Relaxed structures: Co3Ni3Cu2

Shear strain was applied to Co3Ni3Cu2 between [010] and [100]. The strain is the decrease of the right angle between them, in hundredths of a radian. Indices refer to the conventional cell of the ordered crystal (Pmn21). Only the atoms relaxed in the strained cells.

Co3Ni3Cu2 (Pmn21), spin-polarized, relaxed in PBEsol (VASP):
{"group": "Pmn2_1", "cell": {"a": 8.058, "b": 4.965, "c": 4.249}, "sites": [["Co", "2a", 0, 0.8768, 0.0063], ["Co", "4b", 0.2461, 0.1232, 0.1645], ["Cu", "2a", 0, 0.1267, 0.509], ["Cu", "2a", 0, 0.6261, 0.5085], ["Ni", "2a", 0, 0.3764, 0.0087], ["Ni", "4b", 0.2469, 0.6233, 0.1677]]}

Co3Ni3Cu2 (Pmn21), +0.75% shear strain between [010] and [100], spin-polarized, relaxed in PBEsol (VASP):
{"group": "P2_1", "cell": {"a": 4.965, "b": 4.249, "c": 8.058, "beta": 90.43}, "sites": [["Co", "2a", 0.1231, 0.8354, 0.5039], ["Co", "2a", 0.1232, 0.4937, 0.25], ["Co", "2a", 0.1234, 0.8355, 0.9961], ["Cu", "2a", 0.1267, 0.4911, 0.75], ["Cu", "2a", 0.3739, 0.9915, 0.25], ["Ni", "2a", 0.3764, 0.9913, 0.7499], ["Ni", "2a", 0.3766, 0.3322, 0.0031], ["Ni", "2a", 0.3769, 0.3323, 0.4968]]}

Co3Ni3Cu2 (Pmn21), +1.5% shear strain between [010] and [100], spin-polarized, relaxed in PBEsol (VASP):
{"group": "P2_1", "cell": {"a": 4.965, "b": 4.249, "c": 8.058, "beta": 90.86}, "sites": [["Co", "2a", 0.1229, 0.8353, 0.5038], ["Co", "2a", 0.1232, 0.4938, 0.25], ["Co", "2a", 0.1236, 0.8354, 0.996], ["Cu", "2a", 0.1267, 0.4912, 0.7501], ["Cu", "2a", 0.3739, 0.9916, 0.25], ["Ni", "2a", 0.3764, 0.9914, 0.7498], ["Ni", "2a", 0.3764, 0.3321, 0.003], ["Ni", "2a", 0.377, 0.3323, 0.4968]]}

Co3Ni3Cu2 (Pmn21), +2.25% shear strain between [010] and [100], spin-polarized, relaxed in PBEsol (VASP):
{"group": "P2_1", "cell": {"a": 4.965, "b": 4.249, "c": 8.058, "beta": 91.29}, "sites": [["Co", "2a", 0.1227, 0.835, 0.5038], ["Co", "2a", 0.1232, 0.494, 0.25], ["Co", "2a", 0.1238, 0.8353, 0.996], ["Cu", "2a", 0.1267, 0.4913, 0.7501], ["Cu", "2a", 0.3739, 0.9918, 0.25], ["Ni", "2a", 0.3763, 0.3319, 0.0029], ["Ni", "2a", 0.3764, 0.9916, 0.7498], ["Ni", "2a", 0.3772, 0.3321, 0.4967]]}
